Relaxed structures: LaNi

In LaNi, every Ni atom was replaced by Ir or Au. Each began in the structure of LaNi, and the atoms and the lattice relaxed within its symmetry.

LaNi (Cmcm), relaxed in vdW-DF-cx (VASP):
{"group": "Cmcm", "cell": {"a": 3.793, "b": 10.668, "c": 4.322}, "sites": [["La", "4c", 0, 0.1349, 0.75], ["Ni", "4c", 0, 0.4229, 0.75]]}

LaNi (Cmcm), relaxed in vdW-DF (SIESTA):
{"group": "Cmcm", "cell": {"a": 3.942, "b": 11.334, "c": 4.229}, "sites": [["La", "4c", 0, 0.1362, 0.75], ["Ni", "4c", 0, 0.4277, 0.75]]}

LaIr (Cmcm), relaxed in r2SCAN (our DFT code):
{"group": "Cmcm", "cell": {"a": 4.056, "b": 11.315, "c": 4.182}, "sites": [["Ir", "4c", 0, 0.4177, 0.75], ["La", "4c", 0, 0.1416, 0.75]]}

LaIr (Cmcm), relaxed in PBEsol (our DFT code):
{"group": "Cmcm", "cell": {"a": 4.0, "b": 11.119, "c": 4.156}, "sites": [["Ir", "4c", 0, 0.4174, 0.75], ["La", "4c", 0, 0.1419, 0.75]]}

LaIr (Cmcm), relaxed in vdW-DF-cx (VASP):
{"group": "Cmcm", "cell": {"a": 3.998, "b": 11.105, "c": 4.2}, "sites": [["Ir", "4c", 0, 0.4166, 0.75], ["La", "4c", 0, 0.1418, 0.75]]}

LaIr (Cmcm), relaxed in r2SCAN+rVV10 (our DFT code):
{"group": "Cmcm", "cell": {"a": 4.031, "b": 11.237, "c": 4.169}, "sites": [["Ir", "4c", 0, 0.4173, 0.75], ["La", "4c", 0, 0.1419, 0.75]]}

LaIr (Cmcm), relaxed in vdW-DF (SIESTA):
{"group": "Cmcm", "cell": {"a": 4.062, "b": 11.288, "c": 4.347}, "sites": [["Ir", "4c", 0, 0.4148, 0.75], ["La", "4c", 0, 0.141, 0.75]]}

LaAu (Cmcm), relaxed in vdW-DF-cx (VASP):
{"group": "Cmcm", "cell": {"a": 3.929, "b": 11.388, "c": 4.775}, "sites": [["Au", "4c", 0, 0.4131, 0.75], ["La", "4c", 0, 0.136, 0.75]]}

LaAu (Cmcm), relaxed in r2SCAN+rVV10 (our DFT code):
{"group": "Cmcm", "cell": {"a": 3.967, "b": 11.476, "c": 4.784}, "sites": [["Au", "4c", 0, 0.413, 0.75], ["La", "4c", 0, 0.1354, 0.75]]}

LaAu (Cmcm), relaxed in vdW-DF (SIESTA):
{"group": "Cmcm", "cell": {"a": 4.102, "b": 11.61, "c": 4.815}, "sites": [["Au", "4c", 0, 0.4111, 0.75], ["La", "4c", 0, 0.1358, 0.75]]}

LaAu (Cmcm), held on the lattice of LaNi, relaxed in r2SCAN (our DFT code):
{"group": "Cmcm", "cell": {"a": 3.818, "b": 11.02, "c": 4.323}, "sites": [["Au", "4c", 0, 0.4136, 0.75], ["La", "4c", 0, 0.1405, 0.75]]}

LaAu (Cmcm), held on the lattice of LaNi, relaxed in PBEsol (our DFT code):
{"group": "Cmcm", "cell": {"a": 3.786, "b": 10.689, "c": 4.283}, "sites": [["Au", "4c", 0, 0.4165, 0.75], ["La", "4c", 0, 0.1438, 0.75]]}

LaAu (Cmcm), held on the lattice of LaNi, relaxed in vdW-DF-cx (VASP):
{"group": "Cmcm", "cell": {"a": 3.793, "b": 10.668, "c": 4.322}, "sites": [["Au", "4c", 0, 0.4152, 0.75], ["La", "4c", 0, 0.1425, 0.75]]}

LaAu (Cmcm), held on the lattice of LaNi, relaxed in r2SCAN+rVV10 (our DFT code):
{"group": "Cmcm", "cell": {"a": 3.798, "b": 10.863, "c": 4.313}, "sites": [["Au", "4c", 0, 0.4138, 0.75], ["La", "4c", 0, 0.1409, 0.75]]}

LaAu (Cmcm), held on the lattice of LaNi, relaxed in vdW-DF (SIESTA):
{"group": "Cmcm", "cell": {"a": 3.942, "b": 11.33, "c": 4.231}, "sites": [["Au", "4c", 0, 0.4129, 0.75], ["La", "4c", 0, 0.1416, 0.75]]}
